Relaxed structures: Mn4SeTe3

Biaxial strain was applied to Mn4SeTe3 in the (001) plane. Positive strain is tensile. The atoms and the rest of the lattice relaxed, so that the only stress is the imposed one.

Mn4SeTe3 (P4mm), -1% biaxial strain in the (001) plane, spin-polarized, relaxed in rev-vdW-DF2 (VASP):
{"group": "P4mm", "cell": {"a": 4.023, "c": 12.157}, "sites": [["Mn", "2c", 0, 0.5, 0.0059], ["Mn", "2c", 0, 0.5, 0.4882], ["Se", "1a", 0, 0, 0.3701], ["Te", "1a", 0, 0, 0.8641], ["Te", "1b", 0.5, 0.5, 0.1475], ["Te", "1b", 0.5, 0.5, 0.6302]]}

Mn4SeTe3 (P4mm), -0.5% biaxial strain in the (001) plane, spin-polarized, relaxed in rev-vdW-DF2 (VASP):
{"group": "P4mm", "cell": {"a": 4.043, "c": 12.111}, "sites": [["Mn", "2c", 0, 0.5, 0.0062], ["Mn", "2c", 0, 0.5, 0.4878], ["Se", "1a", 0, 0, 0.3702], ["Te", "1a", 0, 0, 0.8645], ["Te", "1b", 0.5, 0.5, 0.1476], ["Te", "1b", 0.5, 0.5, 0.6297]]}

Mn4SeTe3 (P4mm), +0.5% biaxial strain in the (001) plane, spin-polarized, relaxed in rev-vdW-DF2 (VASP):
{"group": "P4mm", "cell": {"a": 4.083, "c": 12.002}, "sites": [["Mn", "2c", 0, 0.5, 0.0065], ["Mn", "2c", 0, 0.5, 0.4874], ["Se", "1a", 0, 0, 0.3702], ["Te", "1a", 0, 0, 0.8649], ["Te", "1b", 0.5, 0.5, 0.1478], ["Te", "1b", 0.5, 0.5, 0.6293]]}

Mn4SeTe3 (P4mm), +1% biaxial strain in the (001) plane, spin-polarized, relaxed in rev-vdW-DF2 (VASP):
{"group": "P4mm", "cell": {"a": 4.104, "c": 11.947}, "sites": [["Mn", "2c", 0, 0.5, 0.0065], ["Mn", "2c", 0, 0.5, 0.4873], ["Se", "1a", 0, 0, 0.3704], ["Te", "1a", 0, 0, 0.865], ["Te", "1b", 0.5, 0.5, 0.1478], ["Te", "1b", 0.5, 0.5, 0.6292]]}

Mn4SeTe3 (P4mm), +1% biaxial strain in the (001) plane, other dimensions held, spin-polarized, relaxed in rev-vdW-DF2 (VASP):
{"group": "P4mm", "cell": {"a": 4.104, "c": 12.053}, "sites": [["Mn", "2c", 0, 0.5, 0.0065], ["Mn", "2c", 0, 0.5, 0.4874], ["Se", "1a", 0, 0, 0.3713], ["Te", "1a", 0, 0, 0.866], ["Te", "1b", 0.5, 0.5, 0.1467], ["Te", "1b", 0.5, 0.5, 0.6283]]}
